Relaxed structures: In3Al3PAs5

One point defect at a time was put into In3Al3PAs5: P-on-Al antisite (site 2 of 3); In vacancy; Al interstitial. The perfect cell has 24 atoms. Its lattice was held, and the atoms relaxed.

A neutral P-on-Al antisite (site 2 of 3) in In3Al3PAs5 (R3), 24-atom cell, relaxed in r2SCAN:
24
Lattice="-3.5761 -6.194 0 3.5761 -6.194 0 0 4.1293 13.6064" pbc="T T T"
Al 0 -4.129 0.033
As -1.196 -6.214 0.756
As 2.404 -4.123 0.756
As -1.207 -2.051 0.756
In -1.244 -6.207 3.407
In 2.421 -4.168 3.407
In -1.177 -2.013 3.407
As 0 -4.129 4.327
P 0 0 4.36
As 0 -8.259 4.465
Al 0 0 6.734
Al 0 -4.129 6.767
P 0 -8.259 6.893
As -1.255 -6.088 7.54
As 2.324 -4.236 7.54
As -1.069 -2.063 7.54
In -1.183 -6.135 10.177
In 2.329 -4.151 10.177
In -1.145 -2.102 10.177
As 0 -8.259 11.112
P 0 -4.129 11.164
As 0 0 11.187
Al 0 -4.129 13.542
Al 0 -8.259 13.573

A neutral P-on-Al antisite (site 2 of 3) in In3Al3PAs5 (R3), 24-atom cell, relaxed in PBEsol:
24
Lattice="-3.5685 -6.1808 0 3.5685 -6.1808 0 0 4.1206 13.5616" pbc="T T T"
Al 0 -4.121 0.04
As -1.193 -6.203 0.756
As 2.4 -4.113 0.756
As -1.207 -2.046 0.756
In -1.242 -6.197 3.399
In 2.419 -4.158 3.399
In -1.177 -2.007 3.399
As 0 -4.121 4.309
P 0 0 4.342
As 0 -8.241 4.455
Al 0 -4.121 6.749
Al 0 0 6.713
P 0 -8.241 6.879
As -1.239 -6.1 7.51
As 2.333 -4.204 7.51
As -1.095 -2.058 7.51
In -1.179 -6.123 10.141
In 2.324 -4.14 10.141
In -1.145 -2.098 10.141
As 0 -8.241 11.074
P 0 -4.121 11.115
As 0 0 11.145
Al 0 -8.241 13.534
Al 0 -4.121 13.494

A neutral In vacancy in In3Al3PAs5 (R3), 24-atom cell, spin-polarized, relaxed in r2SCAN:
23
Lattice="-3.5761 -6.194 0 3.5761 -6.194 0 0 4.1293 13.6064" pbc="T T T"
Al 3.56 -6.196 0.06
Al 0.044 -4.085 0.082
As -1.163 -6.196 0.656
As 2.422 -4.118 0.829
As -1.178 -2.053 0.845
In 2.405 -4.149 3.529
In -1.184 -2.026 3.543
As -0.176 -4.437 4.246
As -0.182 -7.945 4.276
P 0.226 0.007 4.322
Al -0.029 -8.222 6.728
Al -0.03 -4.167 6.696
Al 0.015 0 6.685
As 2.366 -4.132 7.495
As -1.194 -2.073 7.495
As -1.211 -6.186 7.598
In -1.148 -2.117 10.148
In -1.161 -6.157 10.226
In 2.347 -4.141 10.151
As 0.025 -8.279 11.188
P 0.023 -4.127 11.19
As -0.005 -0.01 11.208
Al 0.05 -4.156 13.596

A neutral In vacancy in In3Al3PAs5 (R3), 24-atom cell, spin-polarized, relaxed in PBEsol:
23
Lattice="-3.5685 -6.1808 0 3.5685 -6.1808 0 0 4.1206 13.5616" pbc="T T T"
Al 0.035 -8.218 0.015
Al -3.51 -6.185 0.105
Al 0.028 -4.129 0.114
As 2.429 -4.109 0.813
As -1.163 -2.054 0.832
As -1.138 -6.19 0.865
In 2.387 -4.137 3.504
In -1.189 -2.023 3.521
As -0.226 -7.852 4.207
As -0.225 -4.506 4.18
P 0.27 0.011 4.27
Al -0.039 -4.171 6.643
Al 0.018 0.004 6.638
Al -0.043 -8.191 6.673
As 2.355 -4.118 7.448
As -1.198 -2.069 7.431
As -1.215 -6.173 7.584
In 2.344 -4.127 10.118
In -1.144 -2.114 10.086
In -1.153 -6.143 10.225
As 0.044 -8.266 11.163
P 0.023 -4.101 11.154
As -0.016 -0.02 11.172

A neutral Al interstitial in In3Al3PAs5 (R3), 24-atom cell, relaxed in r2SCAN:
25
Lattice="-3.5761 -6.194 0 3.5761 -6.194 0 0 4.1293 13.6064" pbc="T T T"
Al -3.492 -6.151 0.015
Al 0.086 -4.144 0.056
As -1.104 -6.202 0.736
As 2.492 -4.106 0.737
As -1.079 -2.042 0.74
In -1.146 -6.204 3.374
In 2.522 -4.182 3.373
In -1.078 -2.014 3.378
As 0.093 -8.263 4.324
As 0.103 -4.13 4.285
P 0.101 -0.008 4.328
Al 0.092 -8.264 6.747
Al 0.116 -4.135 6.705
Al 0.098 -0.011 6.679
As -1.099 -6.183 7.438
As -1.086 -2.081 7.435
As 2.49 -4.147 7.459
In -1.05 -2.078 10.049
In -1.068 -6.173 10.054
In 2.354 -4.145 10.083
As 0.092 -8.274 11.141
P 0.035 -4.126 11.204
As 0.088 0.007 11.179
Al -2.274 -4.126 12.235
Al 0.14 -4.117 13.6

A neutral Al interstitial in In3Al3PAs5 (R3), 24-atom cell, relaxed in PBEsol:
25
Lattice="-3.5685 -6.1808 0 3.5685 -6.1808 0 0 4.1206 13.5616" pbc="T T T"
Al -3.504 -6.093 0.008
Al 0.067 -4.175 0.06
As -1.096 -10.238 0.726
As -1.117 -6.225 0.725
As -1.032 -2.033 0.732
In -1.15 -6.199 3.362
In 2.515 -4.168 3.359
In -1.07 -2.007 3.368
As 0.097 -8.247 4.309
As 0.1 -4.127 4.261
P 0.098 -0.001 4.307
Al 0.09 -8.247 6.739
Al 0.116 -4.128 6.688
Al 0.094 -0.01 6.662
As -1.099 -6.17 7.413
As 2.481 -4.14 7.442
As -1.082 -2.077 7.409
In -1.08 -6.143 10.021
In -1.057 -2.092 10.015
In 2.362 -4.14 10.059
As 0.083 -8.246 11.092
As 0.079 -0.009 11.139
P 0.046 -4.12 11.155
Al -2.272 -4.117 12.242
Al 0.196 -4.104 13.546
